Computed properties of MnFe2PtNi2 (P2/m)

The starting structure is that of NiFe (P4/mmm), with 1/3 of the Ni replaced by Pt and 1/3 of the Fe replaced by Mn in one ordered arrangement.

How was it computed?
The geometry is from PBEsol (VASP, 500 eV cutoff) under symmetry constraints. Single-point runs followed with r2SCAN (VASP). Values from the machine-learned potential PET-OMat-S follow a separate relaxation.

Computing times, on virtual CPUs of a shared Intel Xeon server
Method | k-points | One run
PBEsol (VASP) | 9×15×6 | not given
r2SCAN (VASP) | 9×15×6 | not given
PET-OMat-S | n/a | under 1 s on 1 CPU
PBEsol+DMFT (w2dynamics) | 14×8×6 | 16 min on 8 CPUs
One run is the wall time to compute the 6-atom cell from scratch, at fixed geometry with those k-points, plus any analysis of its bands, orbitals and charges, which differs between methods. DMFT's k-points and times are for primitive cells, which can have fewer atoms, and one run covers its bands and all the iterations of its loop.

The formation energy's elemental references include antiferromagnetic fcc Mn. The density of states is a broadened average over interpolated bands, and can be 20% or more from the value at the Fermi level itself. Bulk MnFe2PtNi2 was computed with parallel spins. At its relaxed geometry under PBEsol, the lower of two antiparallel starts ends about 15 meV per magnetic atom higher, and no other order was tried.

Where are the atoms?
The crystal is monoclinic (P2/m). Its primitive cell in POSCAR format:
MnFe2PtNi2
1.0
4.4115 0 -0.0225
0 2.6003 0
-0.0686 0 6.2373
Mn Fe Ni Pt
1 2 2 1
Direct
0 0 0
0.6658 0 0.3493
0.3342 0 0.6507
0.158 0.5 0.3374
0.842 0.5 0.6626
0.5 0.5 0

What does the calculation predict?
Property | PBEsol | PET-OMat-S | r2SCAN
Formation energy (eV/atom) | −0.064 | −0.104 | n/a
Spin moment per atom (μB) | 1.65 | n/a | 1.83
Volume per atom (Å³) | 11.92 | 12.56 | n/a
Bulk modulus (GPa) | n/a | 198 | n/a
Density of states at E_F (states/eV per atom) | 0.79 | n/a | 0.52

It has no band gap in PBEsol, and the states at the Fermi level are mainly Fe d, Mn d and Ni d. Dynamical mean-field theory (PBEsol+DMFT in w2dynamics; U = 6.6 eV and J = 0.82 eV on Fe d; U = 6 eV and J = 0.76 eV on Mn d; U = 8.5 eV and J = 0.93 eV on Ni d) describes the paramagnet at 600 K. Such results depend on U and J. The paramagnet is a bad metal, in which d electrons of Mn and Fe scatter too strongly to form quasiparticles, so it has no mass enhancement. It has unscreened d moments of up to 3.3 μB.

What is known of its stability?
At 0 K, PET-OMat-S finds no imaginary vibration in a supercell of 48 atoms.